Relaxed structures: SrCa3Pt

The amount of Ag in SrCa3Pt was varied, by putting it in place of one Pt atom in cells of 40 and 20 atoms. In each cell the atoms and the lattice relaxed.

SrCa3Pt (Pm-3m), relaxed in AM05 (VASP):
{"group": "Pm-3m", "cell": {"a": 5.664}, "sites": [["Ca", "3c", 0, 0.5, 0.5], ["Pt", "1b", 0.5, 0.5, 0.5], ["Sr", "1a", 0, 0, 0]]}

SrCa3Pt (Pm-3m), relaxed in r2SCAN+SOC (our DFT code):
{"group": "Pm-3m", "cell": {"a": 5.712}, "sites": [["Ca", "3c", 0, 0.5, 0.5], ["Pt", "1b", 0.5, 0.5, 0.5], ["Sr", "1a", 0, 0, 0]]}

SrCa3Pt (Pm-3m), relaxed in HSE06 (our DFT code):
{"group": "Pm-3m", "cell": {"a": 5.751}, "sites": [["Ca", "3c", 0, 0.5, 0.5], ["Pt", "1b", 0.5, 0.5, 0.5], ["Sr", "1a", 0, 0, 0]]}

SrCa3Pt (Pm-3m), relaxed in rev-vdW-DF2 (CP2K):
{"group": "Pm-3m", "cell": {"a": 5.711}, "sites": [["Ca", "3c", 0, 0.5, 0.5], ["Pt", "1b", 0.5, 0.5, 0.5], ["Sr", "1a", 0, 0, 0]]}

Ag substituting for Pt in SrCa3Pt (Pm-3m), 12.5% Ag, relaxed in r2SCAN (our DFT code):
{"group": "Pm-3m", "cell": {"a": 11.483}, "sites": [["Ag", "1a", 0, 0, 0], ["Ca", "6e", 0, 0, 0.2584], ["Ca", "6f", 0.2502, 0.5, 0.5], ["Ca", "12h", 0, 0.2508, 0.5], ["Pt", "1b", 0.5, 0.5, 0.5], ["Pt", "3c", 0, 0.5, 0.5], ["Pt", "3d", 0, 0, 0.5], ["Sr", "8g", 0.2493, 0.2493, 0.2493]]}

Ag substituting for Pt in SrCa3Pt (Pm-3m), 12.5% Ag, relaxed in PBEsol (our DFT code):
{"group": "Pm-3m", "cell": {"a": 11.332}, "sites": [["Ag", "1a", 0, 0, 0], ["Ca", "6e", 0, 0, 0.2578], ["Ca", "6f", 0.2502, 0.5, 0.5], ["Ca", "12h", 0, 0.2507, 0.5], ["Pt", "1b", 0.5, 0.5, 0.5], ["Pt", "3c", 0, 0.5, 0.5], ["Pt", "3d", 0, 0, 0.5], ["Sr", "8g", 0.2494, 0.2494, 0.2494]]}

Ag substituting for Pt in SrCa3Pt (Pm-3m), 12.5% Ag, relaxed in r2SCAN+SOC (our DFT code):
{"group": "Pm-3m", "cell": {"a": 11.48}, "sites": [["Ag", "1a", 0, 0, 0], ["Ca", "6e", 0, 0, 0.2585], ["Ca", "6f", 0.2502, 0.5, 0.5], ["Ca", "12h", 0, 0.2508, 0.5], ["Pt", "1b", 0.5, 0.5, 0.5], ["Pt", "3c", 0, 0.5, 0.5], ["Pt", "3d", 0, 0, 0.5], ["Sr", "8g", 0.2494, 0.2494, 0.2494]]}

Ag substituting for Pt in SrCa3Pt (Pm-3m), 12.5% Ag, relaxed in HSE06 (our DFT code):
{"group": "Pm-3m", "cell": {"a": 11.56}, "sites": [["Ag", "1a", 0, 0, 0], ["Ca", "6e", 0, 0, 0.2593], ["Ca", "6f", 0.2502, 0.5, 0.5], ["Ca", "12h", 0, 0.2508, 0.5], ["Pt", "1b", 0.5, 0.5, 0.5], ["Pt", "3c", 0, 0.5, 0.5], ["Pt", "3d", 0, 0, 0.5], ["Sr", "8g", 0.2491, 0.2491, 0.2491]]}

Ag substituting for Pt in SrCa3Pt (Pm-3m), 12.5% Ag, relaxed in rev-vdW-DF2 (CP2K):
{"group": "Pm-3m", "cell": {"a": 11.472}, "sites": [["Ag", "1a", 0, 0, 0], ["Ca", "6e", 0, 0, 0.2575], ["Ca", "6f", 0.2502, 0.5, 0.5], ["Ca", "12h", 0, 0.2506, 0.5], ["Pt", "1b", 0.5, 0.5, 0.5], ["Pt", "3c", 0, 0.5, 0.5], ["Pt", "3d", 0, 0, 0.5], ["Sr", "8g", 0.2496, 0.2496, 0.2496]]}

Ag substituting for Pt in SrCa3Pt (Pm-3m), 25% Ag, relaxed in r2SCAN (our DFT code):
{"group": "Im-3m", "cell": {"a": 11.538}, "sites": [["Ag", "2a", 0, 0, 0], ["Ca", "12d", 0, 0.25, 0.5], ["Ca", "12e", 0, 0, 0.2586], ["Pt", "6b", 0, 0, 0.5], ["Sr", "8c", 0.25, 0.25, 0.25]]}

Ag substituting for Pt in SrCa3Pt (Pm-3m), 25% Ag, relaxed in PBEsol (our DFT code):
{"group": "Im-3m", "cell": {"a": 11.384}, "sites": [["Ag", "2a", 0, 0, 0], ["Ca", "12d", 0, 0.25, 0.5], ["Ca", "12e", 0, 0, 0.258], ["Pt", "6b", 0, 0, 0.5], ["Sr", "8c", 0.25, 0.25, 0.25]]}

Ag substituting for Pt in SrCa3Pt (Pm-3m), 25% Ag, relaxed in AM05 (VASP):
{"group": "Im-3m", "cell": {"a": 11.434}, "sites": [["Ag", "2a", 0, 0, 0], ["Ca", "12d", 0, 0.25, 0.5], ["Ca", "12e", 0, 0, 0.2583], ["Pt", "6b", 0, 0, 0.5], ["Sr", "8c", 0.25, 0.25, 0.25]]}

Ag substituting for Pt in SrCa3Pt (Pm-3m), 25% Ag, relaxed in r2SCAN+SOC (our DFT code):
{"group": "Im-3m", "cell": {"a": 11.534}, "sites": [["Ag", "2a", 0, 0, 0], ["Ca", "12d", 0, 0.25, 0.5], ["Ca", "12e", 0, 0, 0.2587], ["Pt", "6b", 0, 0, 0.5], ["Sr", "8c", 0.25, 0.25, 0.25]]}

Ag substituting for Pt in SrCa3Pt (Pm-3m), 25% Ag, relaxed in HSE06 (our DFT code):
{"group": "Im-3m", "cell": {"a": 11.622}, "sites": [["Ag", "2a", 0, 0, 0], ["Ca", "12d", 0, 0.25, 0.5], ["Ca", "12e", 0, 0, 0.2594], ["Pt", "6b", 0, 0, 0.5], ["Sr", "8c", 0.25, 0.25, 0.25]]}

Ag substituting for Pt in SrCa3Pt (Pm-3m), 25% Ag, relaxed in rev-vdW-DF2 (CP2K):
{"group": "Im-3m", "cell": {"a": 11.525}, "sites": [["Ag", "2a", 0, 0, 0], ["Ca", "12d", 0, 0.25, 0.5], ["Ca", "12e", 0, 0, 0.2577], ["Pt", "6b", 0, 0, 0.5], ["Sr", "8c", 0.25, 0.25, 0.25]]}
